Relaxed structures: MoCr7

In MoCr7, one Cr atom in 28 (site 3 of 3) was replaced by V or Fe. All runs used one cell of 32 atoms, in which the atoms and the lattice relaxed.

MoCr7 (R-3m), relaxed in r2SCAN:
{"group": "R-3m", "cell": {"a": 8.135, "c": 9.986}, "sites": [["Cr", "6c", 0, 0, 0.3781], ["Cr", "18h", 0.0032, 0.5016, 0.3733], ["Cr", "18h", 0.0043, 0.5021, 0.1242], ["Mo", "6c", 0, 0, 0.1287]]}

MoCr7 (R-3m), relaxed in PBEsol:
{"group": "R-3m", "cell": {"a": 8.09, "c": 9.935}, "sites": [["Cr", "6c", 0, 0, 0.3782], ["Cr", "18h", 0.0032, 0.5016, 0.3734], ["Cr", "18h", 0.0042, 0.5021, 0.124], ["Mo", "6c", 0, 0, 0.1286]]}

V substituting for Cr (site 3 of 3) in MoCr7 (R-3m), 1 in 28, relaxed in r2SCAN:
32
Lattice="-8.1459 0.0003 -0.0008 -4.0732 7.0544 -0.0008 4.0723 2.3517 -6.6675" pbc="T T T"
Cr -2.017 3.54 -6.268
V 2.015 3.539 -6.266
Cr -0.001 7.031 -6.268
Cr -4.074 7.055 -6.22
Mo -4.06 2.344 -5.377
Cr -0.015 2.314 -5.421
Cr -6.085 5.91 -5.422
Cr -2.064 5.894 -5.423
Cr -4.069 4.734 -4.572
Mo -0.005 4.706 -4.617
Cr -6.085 8.216 -4.575
Cr -2.062 8.211 -4.572
Cr -4.068 7.051 -3.781
Cr -6.089 3.515 -3.718
Cr -2.057 3.522 -3.733
Cr -8.152 7.075 -3.733
Cr 0 2.329 -2.933
Cr -4.074 2.352 -2.885
Cr -6.09 5.89 -2.934
Cr -2.058 5.891 -2.934
Cr -6.083 1.186 -2.096
Cr -2.061 1.19 -2.112
Cr -4.069 4.675 -2.096
Mo -8.149 4.705 -2.049
Mo -4.071 7.053 -1.289
Cr -6.085 3.513 -1.242
Cr -2.064 3.519 -1.246
Cr -8.153 7.082 -1.247
Cr -4.088 2.36 -0.454
Cr -8.129 2.382 -0.408
Cr -6.127 5.849 -0.408
Cr -10.162 5.867 -0.409

V substituting for Cr (site 3 of 3) in MoCr7 (R-3m), 1 in 28, relaxed in PBEsol:
32
Lattice="-8.1002 0.0003 -0.0008 -4.0504 7.0148 -0.0008 4.0494 2.3385 -6.6317" pbc="T T T"
Cr -2.006 3.52 -6.234
V 2.004 3.519 -6.232
Cr -4.051 7.015 -6.186
Cr -0.001 6.992 -6.234
Cr -0.013 2.303 -5.393
Cr -6.051 5.874 -5.394
Cr -2.052 5.861 -5.395
Mo -4.038 2.332 -5.349
Mo -0.006 4.68 -4.591
Cr -6.051 8.17 -4.55
Cr -4.046 4.708 -4.546
Cr -2.05 8.164 -4.546
Cr -4.046 7.012 -3.762
Cr -6.055 3.496 -3.701
Cr -2.046 3.502 -3.713
Cr -8.106 7.036 -3.714
Cr -4.051 2.339 -2.869
Cr -0.001 2.316 -2.917
Cr -6.056 5.857 -2.918
Cr -2.046 5.858 -2.918
Cr -6.049 1.18 -2.086
Cr -2.05 1.183 -2.098
Cr -4.047 4.649 -2.086
Mo -8.104 4.679 -2.039
Mo -4.047 7.013 -1.282
Cr -6.051 3.493 -1.234
Cr -2.052 3.5 -1.239
Cr -8.107 7.042 -1.24
Cr -4.063 2.346 -0.451
Cr -8.085 2.367 -0.405
Cr -10.105 5.834 -0.407
Cr -6.093 5.819 -0.405

Fe substituting for Cr (site 3 of 3) in MoCr7 (R-3m), 1 in 28, spin-polarized, relaxed in r2SCAN (doubtful):
32
Lattice="-8.4223 -0.0076 -0.0047 -4.2046 7.2977 -0.0047 4.2095 2.4398 -6.8873" pbc="T T T"
Cr -2.1 3.653 -6.465
Fe 2.097 3.659 -6.464
Cr -4.209 7.3 -6.45
Cr 0.004 7.297 -6.465
Mo -4.222 2.438 -5.592
Cr 0 2.423 -5.603
Cr -6.303 6.086 -5.608
Cr -2.107 6.086 -5.601
Mo 0.029 4.853 -4.766
Cr -4.226 4.869 -4.749
Cr -6.305 8.51 -4.739
Cr -2.112 8.531 -4.749
Cr -6.305 3.64 -3.874
Cr -2.11 3.646 -3.875
Cr -8.417 7.302 -3.879
Cr -4.206 7.299 -3.889
Cr -4.211 2.431 -3.006
Cr 0 2.426 -3.02
Cr -6.306 6.084 -3.025
Cr -2.108 6.087 -3.021
Cr -6.311 1.214 -2.158
Cr -2.117 1.223 -2.158
Mo -8.42 4.861 -2.155
Cr -4.207 4.859 -2.158
Cr -6.306 3.641 -1.292
Cr -2.107 3.623 -1.276
Cr -8.396 7.311 -1.28
Mo -4.232 7.313 -1.288
Cr -8.421 2.439 -0.428
Cr -4.206 2.428 -0.449
Cr -10.519 6.073 -0.433
Cr -6.322 6.073 -0.428

Fe substituting for Cr (site 3 of 3) in MoCr7 (R-3m), 1 in 28, spin-polarized, relaxed in PBEsol:
32
Lattice="-8.0839 -0.0047 -0.0065 -4.0379 7.0032 -0.0065 4.038 2.3406 -6.6187" pbc="T T T"
Cr -2.004 3.514 -6.225
Fe 1.986 3.525 -6.236
Cr -4.04 7.005 -6.18
Cr 0 6.987 -6.225
Cr -0.015 2.293 -5.385
Cr -6.031 5.87 -5.391
Cr -2.043 5.851 -5.386
Mo -4.049 2.337 -5.343
Cr -4.051 4.696 -4.555
Mo 0.021 4.66 -4.606
Cr -6.035 8.156 -4.552
Cr -2.046 8.169 -4.555
Cr -4.04 7.005 -3.757
Cr -6.039 3.487 -3.695
Cr -2.038 3.493 -3.715
Cr -8.082 7.022 -3.722
Cr -4.041 2.333 -2.87
Cr 0 2.312 -2.914
Cr -6.04 5.847 -2.92
Cr -2.038 5.849 -2.916
Cr -6.041 1.174 -2.083
Cr -2.052 1.185 -2.101
Cr -4.037 4.645 -2.083
Mo -8.086 4.668 -2.046
Mo -4.055 7.013 -1.272
Cr -6.038 3.486 -1.239
Cr -2.043 3.47 -1.223
Cr -8.065 7.037 -1.23
Cr -4.063 2.346 -0.463
Cr -8.066 2.366 -0.406
Cr -10.087 5.824 -0.408
Cr -6.082 5.802 -0.406
